Relaxed structures: Mo2SeTe3

The amount of Bi in Mo2SeTe3 was varied, by putting it in place of one Mo atom (site 1 of 4) in cells of 24 and 12 atoms. In each cell the atoms and the lattice relaxed.

Bi substituting for Mo (site 1 of 4) in Mo2SeTe3 (Pmm2), 12.5% Bi, relaxed in rev-vdW-DF2 (VASP):
{"group": "Amm2", "cell": {"a": 13.923, "b": 6.951, "c": 12.551}, "sites": [["Bi", "2a", 0, 0, 0.3071], ["Mo", "2a", 0, 0, 0.8201], ["Mo", "2b", 0.5, 0, 0.1667], ["Mo", "2b", 0.5, 0, 0.6664], ["Mo", "4d", 0, 0.2481, 0.5967], ["Mo", "4e", 0.5, 0.2499, 0.4171], ["Se", "4c", 0.1195, 0, 0.6688], ["Se", "4c", 0.133, 0, 0.1463], ["Te", "4c", 0.37, 0, 0.3318], ["Te", "4c", 0.3705, 0, 0.8311], ["Te", "8f", 0.1337, 0.2216, 0.9316], ["Te", "8f", 0.3699, 0.2496, 0.5824]]}

Bi substituting for Mo (site 1 of 4) in Mo2SeTe3 (Pmm2), 25% Bi, relaxed in rev-vdW-DF2 (VASP):
12
Lattice="-3.5274 0 0 0 0 -6.4577 0 -14.0151 0" pbc="T T T"
Te -1.764 -8.791 -5.396
Te -1.764 -5.224 -5.396
Mo -1.764 0 -5.376
Se 0 -12.347 -4.534
Se 0 -1.668 -4.534
Mo 0 -7.008 -4.304
Te 0 -8.784 -2.181
Te 0 -5.231 -2.181
Bi 0 0 -2.207
Mo -1.764 -7.008 -1.065
Te -1.764 -11.936 -0.786
Te -1.764 -2.079 -0.786
